Relaxed structures: NbMoN2

In NbMoN2, every Mo atom was replaced by Ti, V or Ru. Each began in the structure of NbMoN2, and the atoms and the lattice relaxed within its symmetry.

NbMoN2 (Pmc21), relaxed in PBEsol (our DFT code):
{"group": "Pmc2_1", "cell": {"a": 2.837, "b": 5.783, "c": 5.004}, "sites": [["Mo", "2b", 0.5, 0.3779, 0.6663], ["N", "2a", 0, 0.1258, 0.8317], ["N", "2a", 0, 0.3785, 0.336], ["Nb", "2b", 0.5, 0.1292, 0.166]]}

NbMoN2 (Pmc21), relaxed in AM05 (VASP):
{"group": "Pmc2_1", "cell": {"a": 2.84, "b": 5.791, "c": 5.008}, "sites": [["Mo", "2b", 0.5, 0.3784, 0.6667], ["N", "2a", 0, 0.1284, 0.8295], ["N", "2a", 0, 0.3806, 0.3379], ["Nb", "2b", 0.5, 0.1295, 0.1659]]}

NbMoN2 (Pmc21), relaxed in r2SCAN+D3(BJ)+SOC (our DFT code):
{"group": "Pmc2_1", "cell": {"a": 2.846, "b": 5.799, "c": 5.016}, "sites": [["Mo", "2b", 0.5, 0.3779, 0.6661], ["N", "2a", 0, 0.1253, 0.8322], ["N", "2a", 0, 0.3783, 0.3357], ["Nb", "2b", 0.5, 0.1294, 0.166]]}

NbTiN2 (Pmc21), relaxed in PBEsol (our DFT code):
{"group": "Pmc2_1", "cell": {"a": 2.768, "b": 5.802, "c": 5.024}, "sites": [["N", "2a", 0, 0.1301, 0.8311], ["N", "2a", 0, 0.3791, 0.335], ["Nb", "2b", 0.5, 0.1263, 0.1702], ["Ti", "2b", 0.5, 0.3758, 0.6637]]}

NbTiN2 (Pmc21), relaxed in AM05 (VASP):
{"group": "Pmc2_1", "cell": {"a": 2.777, "b": 5.819, "c": 5.035}, "sites": [["N", "2a", 0, 0.1318, 0.8298], ["N", "2a", 0, 0.3805, 0.3362], ["Nb", "2b", 0.5, 0.1264, 0.1702], ["Ti", "2b", 0.5, 0.376, 0.6638]]}

NbTiN2 (Pmc21), relaxed in r2SCAN+D3(BJ)+SOC (our DFT code):
{"group": "Pmc2_1", "cell": {"a": 2.773, "b": 5.823, "c": 5.036}, "sites": [["N", "2a", 0, 0.1309, 0.8311], ["N", "2a", 0, 0.3796, 0.3348], ["Nb", "2b", 0.5, 0.1252, 0.1714], ["Ti", "2b", 0.5, 0.3749, 0.6627]]}

NbVN2 (Pmc21), relaxed in PBEsol (our DFT code):
{"group": "Pmc2_1", "cell": {"a": 2.748, "b": 5.663, "c": 4.903}, "sites": [["N", "2a", 0, 0.1349, 0.8253], ["N", "2a", 0, 0.3855, 0.3408], ["Nb", "2b", 0.5, 0.1308, 0.167], ["V", "2b", 0.5, 0.3781, 0.6669]]}

NbVN2 (Pmc21), relaxed in AM05 (VASP):
{"group": "Pmc2_1", "cell": {"a": 2.756, "b": 5.679, "c": 4.913}, "sites": [["N", "2a", 0, 0.1364, 0.8238], ["N", "2a", 0, 0.3869, 0.342], ["Nb", "2b", 0.5, 0.1311, 0.167], ["V", "2b", 0.5, 0.3783, 0.6672]]}

NbVN2 (Pmc21), relaxed in r2SCAN+D3(BJ)+SOC (our DFT code):
{"group": "Pmc2_1", "cell": {"a": 2.757, "b": 5.673, "c": 4.915}, "sites": [["N", "2a", 0, 0.1342, 0.826], ["N", "2a", 0, 0.385, 0.3402], ["Nb", "2b", 0.5, 0.1309, 0.1672], ["V", "2b", 0.5, 0.3781, 0.6665]]}

NbRuN2 (Pmc21), relaxed in PBEsol (our DFT code):
{"group": "Pmc2_1", "cell": {"a": 2.787, "b": 6.359, "c": 5.184}, "sites": [["N", "2a", 0, 0.0408, 0.9204], ["N", "2a", 0, 0.375, 0.2976], ["Nb", "2b", 0.5, 0.1212, 0.1973], ["Ru", "2b", 0.5, 0.4519, 0.5847]]}

NbRuN2 (Pmc21), relaxed in AM05 (VASP):
{"group": "Pmc2_1", "cell": {"a": 2.801, "b": 6.339, "c": 5.153}, "sites": [["N", "2a", 0, 0.0491, 0.9074], ["N", "2a", 0, 0.3771, 0.3054], ["Nb", "2b", 0.5, 0.1231, 0.1913], ["Ru", "2b", 0.5, 0.4483, 0.5958]]}

NbRuN2 (Pmc21), relaxed in r2SCAN+D3(BJ)+SOC (our DFT code):
{"group": "Pmc2_1", "cell": {"a": 2.789, "b": 6.407, "c": 5.231}, "sites": [["N", "2a", 0, 0.0368, 0.9283], ["N", "2a", 0, 0.374, 0.2939], ["Nb", "2b", 0.5, 0.121, 0.2021], ["Ru", "2b", 0.5, 0.4565, 0.5757]]}

NbTiN2 (Pmc21), held on the lattice of NbMoN2, relaxed in r2SCAN (our DFT code):
{"group": "Pmc2_1", "cell": {"a": 2.854, "b": 5.819, "c": 5.035}, "sites": [["N", "2a", 0, 0.1297, 0.8319], ["N", "2a", 0, 0.3782, 0.3342], ["Nb", "2b", 0.5, 0.1254, 0.1713], ["Ti", "2b", 0.5, 0.3748, 0.6627]]}

NbTiN2 (Pmc21), held on the lattice of NbMoN2, relaxed in PBEsol (our DFT code):
{"group": "Pmc2_1", "cell": {"a": 2.836, "b": 5.784, "c": 5.004}, "sites": [["N", "2a", 0, 0.1293, 0.8317], ["N", "2a", 0, 0.3781, 0.3345], ["Nb", "2b", 0.5, 0.1265, 0.1702], ["Ti", "2b", 0.5, 0.3756, 0.6636]]}

NbTiN2 (Pmc21), held on the lattice of NbMoN2, relaxed in AM05 (VASP):
{"group": "Pmc2_1", "cell": {"a": 2.839, "b": 5.791, "c": 5.008}, "sites": [["N", "2a", 0, 0.131, 0.8303], ["N", "2a", 0, 0.3797, 0.3358], ["Nb", "2b", 0.5, 0.1265, 0.1702], ["Ti", "2b", 0.5, 0.3758, 0.6638]]}

NbTiN2 (Pmc21), held on the lattice of NbMoN2, relaxed in r2SCAN+D3(BJ)+SOC (our DFT code):
{"group": "Pmc2_1", "cell": {"a": 2.846, "b": 5.799, "c": 5.016}, "sites": [["N", "2a", 0, 0.1299, 0.8317], ["N", "2a", 0, 0.3787, 0.3344], ["Nb", "2b", 0.5, 0.1254, 0.1713], ["Ti", "2b", 0.5, 0.3748, 0.6626]]}
